Relaxed structures: V5S4

In V5S4, one S atom in 12 was replaced by P, Cl or Br. All runs used one cell of 27 atoms, in which the atoms and the lattice relaxed.

P substituting for S in V5S4 (I4/m), 1 in 12, relaxed in r2SCAN:
27
Lattice="4.4628 -4.4745 -4.7528 -4.4627 -4.4744 -4.7528 -4.4628 4.4745 -4.7528" pbc="T T T"
V -4.461 -4.473 -14.249
P -2.019 -3.895 -11.09
S -5.038 -2.047 -11.09
S -0.576 -6.525 -9.508
V -2.682 -5.56 -9.523
V -3.382 -2.687 -9.506
S -2.424 -0.575 -9.507
V 1.081 -7.162 -7.921
V -4.461 -4.473 -7.931
S -2.043 -3.901 -7.926
S -5.039 -2.05 -7.919
V -1.083 -1.779 -7.92
V -7.144 -1.085 -7.904
V -1.777 1.077 -7.918
V -2.686 -5.556 -6.337
V 2.685 -3.395 -6.337
V -3.385 -2.702 -6.337
S 0.573 -2.43 -6.337
S -2.432 -0.579 -6.337
V -0.004 0.001 -6.337
V -5.537 2.704 -6.337
V -1.083 -1.779 -4.755
V -1.777 1.077 -4.756
S -3.89 2.051 -4.752
S -2.043 -3.901 -4.748
S 0.573 -2.423 -3.169
S -2.424 -0.575 -3.167

P substituting for S in V5S4 (I4/m), 1 in 12, relaxed in PBEsol:
27
Lattice="4.4244 -4.4377 -4.6758 -4.4258 -4.4392 -4.6758 -4.4244 4.4377 -4.6758" pbc="T T T"
V -4.425 -4.438 -14.019
P -1.981 -3.888 -10.91
S -4.973 -2.022 -10.91
S -0.553 -6.463 -9.355
V -2.652 -5.531 -9.357
V -3.342 -2.656 -9.351
S -2.413 -0.55 -9.352
V 1.082 -7.094 -7.793
V -4.425 -4.438 -7.801
S -2.017 -3.89 -7.799
S -4.978 -2.026 -7.789
V -1.086 -1.778 -7.791
V -7.076 -1.093 -7.788
V -1.775 1.081 -7.788
V -2.652 -5.521 -6.234
V 2.649 -3.355 -6.234
V -3.345 -2.667 -6.234
S 0.548 -2.416 -6.234
S -2.42 -0.554 -6.234
V -0.003 0.001 -6.234
V -5.497 2.68 -6.234
S -2.017 -3.89 -4.67
V -1.086 -1.778 -4.678
V -1.775 1.081 -4.681
S -3.88 2.022 -4.677
S 0.545 -2.415 -3.116
S -2.413 -0.55 -3.117

Cl substituting for S in V5S4 (I4/m), 1 in 12, relaxed in r2SCAN:
27
Lattice="4.456 -4.4708 -4.7575 -4.4658 -4.4807 -4.7575 -4.456 4.4708 -4.7575" pbc="T T T"
V -4.449 -4.482 -11.101
Cl -1.95 -3.943 -11.101
S -5.032 -2.056 -11.101
S -0.585 -6.53 -9.505
V -2.7 -5.568 -9.456
V -3.407 -2.691 -9.511
S -2.437 -0.572 -9.51
V -7.156 -1.097 -7.988
V 1.049 -7.162 -7.933
S -2.046 -3.894 -7.93
S -5.041 -2.059 -7.939
V -1.074 -1.789 -7.938
V -1.787 1.066 -7.92
V -2.686 -5.542 -6.343
V 2.673 -3.404 -6.343
V -3.395 -2.677 -6.343
S 0.578 -2.41 -6.343
S -2.415 -0.582 -6.343
V -5.515 2.733 -6.343
S -2.046 -3.894 -4.756
V -1.787 1.066 -4.767
S -3.887 2.036 -4.766
V -1.074 -1.789 -4.749
S 0.569 -2.435 -3.163
S -2.437 -0.572 -3.177
V -0.008 0 -3.163
V -0.008 0 -0.009

Cl substituting for S in V5S4 (I4/m), 1 in 12, relaxed in PBEsol:
27
Lattice="4.424 -4.4338 -4.6723 -4.4306 -4.4404 -4.6723 -4.424 4.4338 -4.6723" pbc="T T T"
V -4.42 -4.445 -10.902
Cl -1.951 -3.915 -10.902
S -4.979 -2.027 -10.902
S -0.558 -6.462 -9.336
V -2.661 -5.525 -9.308
V -3.367 -2.651 -9.342
S -2.423 -0.551 -9.342
V 1.057 -7.085 -7.79
S -2.02 -3.879 -7.787
S -4.982 -2.029 -7.796
V -1.074 -1.785 -7.792
V -7.085 -1.091 -7.824
V -1.785 1.068 -7.783
V -2.65 -5.505 -6.23
V 2.641 -3.364 -6.23
V -3.358 -2.644 -6.23
S 0.551 -2.41 -6.23
S -2.409 -0.557 -6.23
V -5.492 2.678 -6.23
S -2.02 -3.879 -4.673
V -1.074 -1.785 -4.667
V -1.785 1.068 -4.677
S -3.871 2.015 -4.678
S 0.553 -2.419 -3.109
S -2.423 -0.551 -3.118
V -0.006 0.001 -3.109
V -0.006 0.001 -0.006

Br substituting for S in V5S4 (I4/m), 1 in 12, relaxed in r2SCAN:
27
Lattice="4.4424 -4.4944 -4.7797 -4.4694 -4.5214 -4.7797 -4.4424 4.4944 -4.7797" pbc="T T T"
V -4.454 -4.523 -11.153
Br -1.817 -4.017 -11.153
S -5.031 -2.093 -11.153
V -3.41 -2.714 -9.55
S -0.609 -6.607 -9.539
V -2.714 -5.628 -9.466
S -2.449 -0.578 -9.548
V -7.157 -1.133 -8.059
V 1.033 -7.208 -7.975
S -2.058 -3.92 -7.956
S -5.052 -2.113 -7.987
V -1.085 -1.799 -7.976
V -1.79 1.061 -7.942
V -2.698 -5.58 -6.373
V 2.658 -3.428 -6.373
V -3.405 -2.701 -6.373
S 0.575 -2.408 -6.373
S -2.425 -0.599 -6.373
V -5.49 2.808 -6.373
V 4.428 -4.49 -4.781
S -2.058 -3.92 -4.79
V -1.085 -1.799 -4.769
V -1.79 1.061 -4.804
S -3.879 2.06 -4.79
S 0.563 -2.435 -3.176
S -2.449 -0.578 -3.197
V -0.014 0.005 -3.185

Br substituting for S in V5S4 (I4/m), 1 in 12, relaxed in PBEsol:
27
Lattice="4.4099 -4.4572 -4.694 -4.4346 -4.4819 -4.694 -4.4099 4.4572 -4.694" pbc="T T T"
V -4.423 -4.488 -10.953
Br -1.805 -3.992 -10.953
S -4.977 -2.066 -10.953
S -0.583 -6.541 -9.369
V -3.368 -2.675 -9.383
S -2.436 -0.555 -9.38
V -2.678 -5.591 -9.311
V -7.088 -1.134 -7.9
V 1.042 -7.132 -7.829
S -2.033 -3.906 -7.811
S -4.993 -2.084 -7.842
V -1.087 -1.795 -7.831
V -1.79 1.063 -7.804
V -2.661 -5.543 -6.259
V 2.623 -3.385 -6.259
V -3.367 -2.665 -6.259
S 0.547 -2.405 -6.259
S -2.418 -0.573 -6.259
V -5.464 2.759 -6.259
V 4.398 -4.45 -4.694
S -2.033 -3.906 -4.706
V -1.087 -1.795 -4.686
V -1.79 1.063 -4.713
S -3.866 2.038 -4.702
S 0.544 -2.419 -3.121
S -2.436 -0.555 -3.138
V -0.012 0.007 -3.129
